NaInV2O6 (C2/c)

The starting structure is that of AgTlV2O6 (C2/c), with Ag replaced by Na, and Tl replaced by In.

Method
VASP relaxed the atoms and the lattice in PBE+U, with PBE PAW potentials (O, Na_pv, V_pv, In_d), a 520 eV cutoff, Gaussian smearing of 0.05 eV, U = 3.25 eV on V d and 3×3×4 k-points along the computed cell's own vectors. r2SCAN was run once at that geometry, with no U, from the same starting spins. The spins are collinear and spin–orbit coupling is left out, so no moment has an orbital part. An atom's moment is the part within a sphere round it, so the atoms' moments needn't add up to the cell's.

Computing times, on virtual CPUs of a shared Intel Xeon server
Method | k-points | Work | Runs | Total CPU time
PBE+U (VASP) | 3×3×4 | 1 cell of 20 atoms, relaxed | 5 | 87 min
r2SCAN (VASP) | 3×3×4 | 1 cell of 20 atoms, fixed geometry | 1 | 42 min
A total includes any relaxation, mostly from another method's geometry, and further runs for band edges, spin states, other properties or references, whose cells and meshes can differ.

The PBE+U formation energy is against the pure elements, each relaxed by the same method but with no U on V. It includes the fitted corrections of Wang et al. (2021) that the Materials Project uses: −0.687 eV for each O and −1.700 eV for each V. In a test on known compounds, such values lay typically 0.05 eV per atom from measured enthalpies, and over 0.18 in one case of ten. It doesn't show whether the crystal is stable against other compounds.

Structure
The crystal is monoclinic, C2/c (No. 15), with a = 10.933 Å, b = 10.262 Å, c = 6.048 Å, β = 106.0°. These and the sites are of the conventional cell, and the computed one has 20 atoms.

Element | Site | Position | Spin moment in PBE+U (μB) | Spin moment in r2SCAN (μB)
O | 8f | 0.1654, 0.5131, 0.0075 | 0.00 | 0.00
O | 8f | 0.1533, 0.2690, 0.2047 | 0.00 | 0.00
O | 8f | 0.1208, 0.0915, 0.6528 | 0.00 | 0.00
Na | 4e | 0, 0.0988, 1/4 | 0.00 | 0.00
V | 8f | 0.2173, 0.4172, 0.2701 | 0.00 | 0.00
In | 4e | 0, 0.7176, 1/4 | 0.00 | 0.00

Results
Net spin moment of the 20-atom cell: PBE+U gives 0.00 μB, r2SCAN gives 0.00 μB
Formation energy: PBE+U gives −2.182 eV/atom
Volume: PBE+U gives 16.31 Å³ per atom

In PBE+U the state given has no atom with a moment of 0.1 μB or more, and a gap at the computed k-points. Its spins started with sizes of 3 μB on V. The crystal was first relaxed from a start with parallel spins, and two other patterns of signs were then tried at that geometry. Both ended with much the same moments as the first. An order that wasn't tried may lie lower. The relaxation kept the symmetry of the atoms and their starting spins. Any distortions of under 0.02 Å were then averaged out.